Magnetic moments of GdAuGe3 (Cmmm)

The starting structure is that of HoNiGe3 (Cmmm), with Ho replaced by Gd, and Ni replaced by Au.

VASP relaxed the atoms and the lattice in PBE+U, with PBE PAW potentials (Ge_d, Gd, Au), a 520 eV cutoff, Gaussian smearing of 0.1 eV, U = 6 eV on Gd f and 6×6×1 k-points along the computed cell's own vectors. The spins are collinear and spin–orbit coupling is left out, so no moment has an orbital part. An atom's moment is the part within a sphere round it, so the atoms' moments needn't add up to the cell's. In a test, a search of spin orders like the one below ended with antiparallel spins for three in four known antiferromagnets, and with parallel ones for seven in eight ferromagnets.

Computing times, on virtual CPUs of a shared Intel Xeon server
Method | k-points | Work | Runs | Total CPU time
PBE+U (VASP) | 6×6×1 | 1 cell of 20 atoms, relaxed | 13 | 44 h
A total includes any relaxation, mostly from another method's geometry, and further runs for band edges, spin states, other properties or references, whose cells and meshes can differ.

A machine-learned potential finds that the relaxed structure, once disturbed, distorts and gains about 61 meV per atom or more. The PBE+U formation energy is against the pure elements, each relaxed by the same method, and has no fitted corrections. In a test on known compounds, such values lay typically 0.05 eV per atom from measured enthalpies, and over 0.18 in one case of ten. It doesn't show whether the crystal is stable against other compounds.

The crystal is orthorhombic (Cmmm). Its 20-atom cell in JSON:
{"lattice_angstrom": [[0.0, 0.0, -4.2374], [-4.5597, 0.0, 0.0], [0.0, 22.4686, 0.0]], "species": ["Ge", "Ge", "Ge", "Ge", "Ge", "Ge", "Ge", "Ge", "Ge", "Ge", "Ge", "Ge", "Gd", "Gd", "Gd", "Gd", "Au", "Au", "Au", "Au"], "fractional": [[0.0, 0.0, 0.729], [0.0, 0.5, 0.771], [0.5, 0.0, 0.5547], [0.5, 0.5, 0.9453], [0.0, 0.0, 0.9426], [0.0, 0.5, 0.5574], [0.0, 0.5, 0.229], [0.0, 0.0, 0.271], [0.5, 0.5, 0.0547], [0.5, 0.0, 0.4453], [0.0, 0.5, 0.4426], [0.0, 0.0, 0.0574], [0.5, 0.0, 0.8305], [0.5, 0.5, 0.6695], [0.5, 0.5, 0.3305], [0.5, 0.0, 0.1695], [0.0, 0.0, 0.6189], [0.0, 0.5, 0.8811], [0.0, 0.5, 0.1189], [0.0, 0.0, 0.3811]]}

Spin moments in μB, in the same order of atoms:
PBE+U: −0.03 −0.03 −0.01 −0.01 −0.01 −0.01 0.03 0.03 0.01 0.01 0.01 0.01 6.92 6.92 −6.92 −6.92 −0.01 −0.01 0.01 0.01

Property | Method and value
Net spin moment of the 20-atom cell | PBE+U gives 0.00 μB
Formation energy | PBE+U gives −0.326 eV/atom
Volume | PBE+U gives 21.71 Å³ per atom

In PBE+U the state given has antiparallel spins that cancel, and no gap or one of under 0.1 eV. Its spins started with sizes of 7 μB on Gd. The cell was doubled to hold this order. The crystal was first relaxed from a start with parallel spins, and two other patterns of signs were then tried at that geometry. The lower lay 3 meV per atom of Gd below the first state, so it was relaxed in its turn and is the one given. The first had parallel spins, with a net moment of 28.33 μB for this cell. So small a difference leaves the true order open. The relaxation kept the symmetry of the atoms and their starting spins. Any distortions of under 0.02 Å were then averaged out.